SrCaLa4C2Sn2 (I4/mmm)

SrCaLa4C2Sn2 was built from CaLa2CSn (P4/mmm) by replacing 50% of the Ca by Sr in an ordered pattern.

The DFT code relaxed the cell in r2SCAN, with the DFT code's soft PAW datasets, plane waves to 500 eV, Gaussian smearing of 0.1 eV. A copy was also relaxed with the hybrid HSE06, PBEsol and the machine-learned potential PET-OMAD-S.

Computing times, on virtual CPUs of a shared Intel Xeon server
Method | k-points | One run
r2SCAN | 6×6×6 | 2.7 min on 2 CPUs
PBEsol | 6×6×6 | 4.3 min on 1 CPU
r2SCAN (second run) | 6×6×6 | 3.4 min on 1 CPU
HSE06 | 6×6×6 | 2.4 min on 8 CPUs
HISS | 6×6×6 | 3.1 min on 8 CPUs
PET-OMAD-S | n/a | under 1 s on 1 CPU
One run is the wall time to compute the 10-atom cell from scratch, at fixed geometry with those k-points, plus any analysis of its bands, orbitals and charges, which differs between methods.

The formation energy's elemental references include diamond-cubic C. HSE06 tends to make a metal's bands too wide and its moments too large, so a GGA is often nearer to measurement. The density of states is a broadened average over interpolated bands, and can be 20% or more from the value at the Fermi level itself.

The crystal is tetragonal (I4/mmm). Its primitive cell in POSCAR format:
SrCaLa4C2Sn2
1.0
5.2078 0 5.1953
0 5.2078 5.1953
-5.2078 0 5.1953
C Sr Ca Sn La
2 1 1 2 4
Direct
0.2567 0 0.2567
0.7433 0 0.7433
0 0 0
0.5 0 0.5
0 0.5 0.5
0.5 0.5 0
0 0.5 0
0.5 0.5 0.5
0.5 0 0
0 0 0.5

At 0 K, r2SCAN finds it unstable, with imaginary vibration at the zone centre (down to 284i cm⁻¹).

Property | r2SCAN | HSE06 | PBEsol | PET-OMAD-S
Formation energy (eV/atom) | −0.574 | −0.493 | −0.429 | −0.424
Volume per atom (Å³) | 28.18 | 28.15 | 27.01 | 27.15
Bulk modulus (GPa) | n/a | 59 | 59 | 55
Density of states within 0.4 eV of E_F (states/eV per atom) | 0.29 | 0.18 | 0.37 | n/a
Shear modulus (GPa) | n/a | 47 | 42 | 35
Debye temperature from elasticity (K) | n/a | 312 | 295 | 269

It has no band gap in r2SCAN, and the states at the Fermi level are mainly La d and C p. It has none in HSE06 or HISS either.